Computed properties of CrFeIr2 (Pmmm)

The starting structure is a calculated one from the Alexandria database (agm003192080).

How was it computed?
We optimised the atoms and lattice with plane-wave PBEsol in VASP, keeping the symmetry. For comparison we relaxed it with the machine-learned potential MACE-MPA-0.

Computing times, on virtual CPUs of a shared AMD EPYC server
Method | k-points | One run
PBEsol (VASP) | 15×11×7 | not given
TM (VASP) | 15×11×7 | not given
r2SCAN (our DFT code) | 15×11×7 | 56 s on 1 CPU
MACE-MPA-0 | n/a | under 1 s on 1 CPU
PBEsol+DMFT (w2dynamics) | 18×14×10 | not given
One run is the wall time to compute the 4-atom cell from scratch, at fixed geometry with those k-points, plus any analysis of its bands, orbitals and charges, which differs between methods. DMFT's k-points and times are for primitive cells, which can have fewer atoms, and one run covers its bands and all the iterations of its loop.

The anisotropy is the energy with the spins across an axis, as a mean over such directions, less that with them along it. Here that axis is the orthorhombic axis of 5.31 Å. It is the spin-orbit part alone, with no dipolar or shape energy, for a perfectly ordered crystal at 0 K, from the magnetic force theorem on a finer k-mesh than the one listed (in the first method, 24×18×12). In tests on 17 metals, PBEsol gave the measured sign for 16, but came within a factor of two for only 10. Bulk CrFeIr2 was computed with parallel spins. At its relaxed geometry under PBEsol, the lower of two antiparallel starts ends within 15 meV per magnetic atom, so the true order is left open. A review of the runs doubts the spin moment per atom from HSE06 (our DFT code) and HISS (our DFT code), as the run may have ended in a false, metastable or unconverged electronic or spin state.

Where are the atoms?
data_CrFeIr2
_symmetry_space_group_name_H-M 'Pmmm'
_symmetry_Int_Tables_number 47
_cell_length_a 2.65
_cell_length_b 3.608
_cell_length_c 5.312
_cell_angle_alpha 90
_cell_angle_beta 90
_cell_angle_gamma 90
loop_
_atom_site_label
_atom_site_fract_x
_atom_site_fract_y
_atom_site_fract_z
Cr1 0 0 0
Fe1 0 0 0.5
Ir1 0.5 0.5 0.2495

What does the calculation predict?
Property | Method and value
Formation energy (eV/atom) | PBEsol gives −0.137, MACE-MPA-0 gives −0.146
Spin moment per atom (μB) | PBEsol gives 0.49
Volume per atom (Å³) | PBEsol gives 12.69, MACE-MPA-0 gives 13.30
Magnetocrystalline anisotropy (positive for an easy axis), in meV/atom | PBEsol gives −0.270

It has no band gap in PBEsol, and the states at the Fermi level are mainly Ir d, Fe d and Cr d. r2SCAN in our DFT code disagrees on the spin moment per atom, giving 1.49 μB. LDA in our DFT code disagrees on the magnetocrystalline anisotropy (positive for an easy axis), giving −0.168 meV/atom. The hybrid HSE06 in our DFT code has no result, as its electronic state failed the program's own checks. The hybrid HISS in our DFT code has no result, as its electronic state failed the program's own checks. Dynamical mean-field theory (PBEsol+DMFT in w2dynamics; U = 4.5 eV and J = 0.7 eV on Cr d; U = 6.6 eV and J = 0.82 eV on Fe d) describes the paramagnet at 600 K. Such results depend on U and J. The paramagnet is a metal whose quasiparticles are damped, so its mass enhancement is rough. It has a mass enhancement of 2.1 and unscreened d moments of up to 1.3 μB.

What is known of its stability?
At 0 K, PBEsol finds no imaginary vibration at the zone centre.